Crystal record: VSn2I6 (C2/m)

The starting structure is a calculated one from the Alexandria database (agm005756296).

How was it computed?
The geometry is from r2SCAN+rVV10 (our DFT code, 500 eV cutoff) under symmetry constraints. Single-point runs followed with the hybrid HSE06 (our DFT code).

Computing times, on virtual CPUs of a shared AMD EPYC server
Method | k-points | One run
r2SCAN+rVV10 (our DFT code) | 6×6×3 | 56 s on 4 CPUs
r2SCAN+rVV10 (VASP) | 6×6×3 | not given
r2SCAN (VASP) | 6×6×3 | not given
HSE06 (our DFT code) | 3×3×1 | 53 s on 2 CPUs
LC-ωPBE (our DFT code) | 3×3×1 | 71 s on 2 CPUs
PBEsol+DMFT (w2dynamics) | 8×8×4 | not given
One run is the wall time to compute the 9-atom cell from scratch, at fixed geometry with those k-points, plus any analysis of its bands, orbitals and charges, which differs between methods. DMFT's k-points and times are for primitive cells, which can have fewer atoms, and one run covers its bands and all the iterations of its loop.

Spin-orbit coupling is left out of the properties listed below, though the crystal holds I. The formation energy's elemental references include the I2 molecule. Bulk VSn2I6 was computed with parallel spins. At its relaxed geometry under rVV10, the lower of two antiparallel starts ends within 15 meV per magnetic atom, so the true order is left open.

Where are the atoms?
The crystal is monoclinic (C2/m). Its primitive cell in extended XYZ format, in Å:
9
Lattice="0 -4.2935 0 -8.0507 2.1468 -0.1853 2.6971 0 -9.9057" pbc="T T T"
V 0 0 0
Sn -1.753 -2.147 -3.358
Sn -3.601 0 -6.733
I -5.859 -2.147 -7.268
I 0.506 0 -2.823
I -1.296 -2.147 -6.565
I -4.057 0 -3.526
I -1.941 -2.147 -0.249
I -3.413 0 -9.842

What does the calculation predict?
Property | Method and value
Band gap (eV) | r2SCAN+rVV10 gives 1.66, HSE06 gives 2.32
Formation energy (eV/atom) | r2SCAN+rVV10 gives −0.883
Spin moment per atom (μB) | r2SCAN+rVV10 gives 0.33, HSE06 gives 0.33
Volume per atom (Å³) | r2SCAN+rVV10 gives 38.28

In r2SCAN+rVV10 the valence edge is mainly V d and I p; the conduction edge is mainly V d. LC-ωPBE typically makes a semiconductor's gap 4.5 eV too wide. The hybrid LC-ωPBE in our DFT code disagrees on the band gap, giving 6.06 eV. LDA in the program GPAW disagrees on the band gap, giving 0.54 eV. Dynamical mean-field theory (PBEsol+DMFT in w2dynamics; U = 5.8 eV and J = 0.64 eV on V d; a static U of 3 eV on I p) describes the paramagnet at 600 K. Such results depend on U and J, and a gap is typically 0.6 eV off. The paramagnet is an insulator, whose states are 67% V d just below the gap and 20% just above. It has a gap of about 2.1 eV and unscreened d moments of up to 3.0 μB.

What is known of its stability?
At 0 K, r2SCAN+rVV10 finds no imaginary vibration at the zone centre.